Ta2VC2Si (I4mm)

Ta2VC2Si was built from Ta2NbC2Si (I4mm; itself made from TaC by substitution) by replacing Nb by V.

VASP relaxed the cell in PBEsol, with PBE PAW potentials (C, Si, V_sv, Ta_pv), a 520 eV cutoff, Gaussian smearing of 0.1 eV. A copy was also relaxed with the machine-learned potential MACE-MPA-0.

Computing times, on virtual CPUs of a shared server
Method | k-points | One run
PBEsol (VASP) | 11×11×11 | 1.8 min on 1 CPU
r2SCAN (VASP) | 11×11×11 | 2.5 min on 2 CPUs
MACE-MPA-0 | n/a | under 1 s on 1 CPU
One run is the wall time to compute the 6-atom cell from scratch, at fixed geometry with those k-points, plus any analysis of its bands, orbitals and charges, which differs between methods.

The formation energy's elemental references include diamond-cubic C. The plasma energy is the unscreened one, from the bands' slopes on the Fermi surface, which was sampled on a fine grid of its own, and not on the k-mesh. It is not the plasmon's energy, which is shifted by transitions between bands. Among metals that have been measured, Drude fits to optical data mostly come within 10% of such values for simple and noble metals. They are up to about 40% lower for transition metals and their compounds, and lower still for strongly correlated ones. The mean over directions is a root mean square, and can be far from the value in any one direction: here the values in the basal plane and along c differ by a factor of up to 4.9. Spin-orbit coupling can matter with Ta: in tests on metals with 5d elements, it lowered the plasma energy by 5% typically and 17% at most. The product ρλ of resistivity and mean free path follows from the Fermi surface alone, which was sampled on a fine grid of its own, and not on the k-mesh. It assumes one mean free path λ for all electrons, and gives neither ρ nor λ by itself. The smaller it is, the less resistivity a thin film's or wire's surfaces add. As a guide to real films it is rough: among metals that have been measured, fits to resistivity against thickness match it for some, and are larger for most, at times tenfold. The mean over directions is a harmonic one, and can be far from the value in any one direction: here the values in the basal plane and along c differ more than tenfold. Spin-orbit coupling can matter with Ta: in tests on W and Pt, it raised ρλ by 10 to 25%.

The crystal is tetragonal (I4mm). Its primitive cell in POSCAR format:
Ta2VC2Si
1.0
0 -2.983 0
-2.983 0 0
1.4915 -1.4915 -8.7694
C Si V Ta
2 1 1 2
Direct
0.8198 0.1802 0.3604
0.1935 0.8065 0.6131
0.5405 0.4595 0.9191
0.3128 0.6872 0.3744
0.9378 0.0622 0.1245
0.6957 0.3043 0.6086

Property | Method and value
Formation energy (eV/atom) | PBEsol gives −0.345, MACE-MPA-0 gives −0.327
Volume per atom (Å³) | PBEsol gives 13.01, MACE-MPA-0 gives 13.12
Drude plasma energy (mean over directions), in eV | PBEsol gives 2.48
Resistivity times mean free path, ρλ (mean over directions), in 10⁻¹⁶ Ω m² | PBEsol gives 26.6

It has no band gap in PBEsol, and the states at the Fermi level are mainly V d and Ta d.

At 0 K, MACE-MPA-0 finds no imaginary vibration in a supercell of 24 atoms.